Trigonal AuNiTe2 from first principles

This crystal was modelled from AgNiTe2 (R-3m) by replacing Ag by Au.

How was it computed?
Structure relaxed by r2SCAN in our DFT code. Relaxed separately: PBEsol (our DFT code).

Computing times, on virtual CPUs of a shared Intel Xeon server
Method | k-points | One run
r2SCAN (our DFT code) | 11×11×11 | 2 min on 1 CPU
PBEsol (our DFT code) | 11×11×11 | 96 s on 1 CPU
r2SCAN+rVV10 (our DFT code) | 11×11×11 | 80 s on 1 CPU
TM (VASP) | 11×11×11 | not given
HSE06 (our DFT code) | 9×9×9 | 52 s on 8 CPUs
PBEsol+DMFT (w2dynamics) | 12×12×12 | not given
One run is the wall time to compute the 4-atom cell from scratch, at fixed geometry with those k-points, plus any analysis of its bands, orbitals and charges, which differs between methods. DMFT's k-points and times are for primitive cells, which can have fewer atoms, and one run covers its bands and all the iterations of its loop.

The properties listed below are for a state with no moment on Ni. The plasma energy is the unscreened one, from the bands' slopes on the Fermi surface, which was sampled on a fine grid of its own, and not on the k-mesh. It is not the plasmon's energy, which is shifted by transitions between bands. Among metals that have been measured, Drude fits to optical data mostly come within 10% of such values for simple and noble metals. They are up to about 40% lower for transition metals and their compounds, and lower still for strongly correlated ones. The mean over directions is a root mean square. Spin-orbit coupling can matter with Au: in tests on metals with 5d elements, it lowered the plasma energy by 5% typically and 17% at most. The resistivity is only the part that phonons cause in a perfect, ordered crystal, by the Boltzmann equation with harmonic phonons and no thermal expansion. In tests, half of 74 compounds measured 1.1 to 2 times r2SCAN's value, or 1.2 to 2.1 times PBEsol's, in part from their defects. A quarter measured more, carbides often several times as much, and a few about a third less than was computed. Spin-orbit coupling is left out, and can matter with Au: in tests with Ta, W, Re, Ir and Pt, leaving it out put the resistivity 4 to 36% low. The mean over directions is the inverse of the mean conductivity, and is near a polycrystal's value.

What does the calculation predict?
Property | r2SCAN | PBEsol
Formation energy (eV/atom) | −0.049 | −0.076
Volume per atom (Å³) | 21.23 | 20.47
Resistivity from phonons at 300 K (mean over directions), in μΩ cm | n/a | 20.9
Drude plasma energy (mean over directions), in eV | 6.58 | 6.85

It has no band gap in r2SCAN, and the states at the Fermi level are mainly Te p and Ni d. It has none in HSE06 either. Dynamical mean-field theory (PBEsol+DMFT in w2dynamics; U = 8.5 eV and J = 0.93 eV on Ni d; a static U of 2 eV on Te p) describes the paramagnet at 600 K. Such results depend on U and J, and some true Mott insulators stay metals. The paramagnet is a Fermi liquid. It has a mass enhancement of 1.2 and no large unscreened d moment.

What is known of its stability?
At 0 K, PBEsol finds no imaginary vibration in a supercell of 256 atoms, though the machine-learned potential SevenNet-l3i5 finds it unstable against strain.

Where are the atoms?
The crystal is trigonal (R-3m). Its primitive cell in POSCAR format:
AuNiTe2
1.0
3.848 0 0
-1.924 -3.3325 0
0 2.2217 -6.6237
Ni Au Te
1 1 2
Direct
0.5 0 0.5
0 0 0
0.7629 0.5257 0.2886
0.2371 0.4743 0.7114